Relaxed structures: MoIr3

In MoIr3, every Ir atom was replaced by Zn or Rh. Each began in the structure of MoIr3, and the atoms and the lattice relaxed within its symmetry.

MoZn3 (P63/mmc), relaxed in PBEsol:
{"group": "P6_3/mmc", "cell": {"a": 5.352, "c": 4.481}, "sites": [["Mo", "2c", "1/3", "2/3", 0.25], ["Zn", "6h", 0.167, 0.334, 0.75]]}
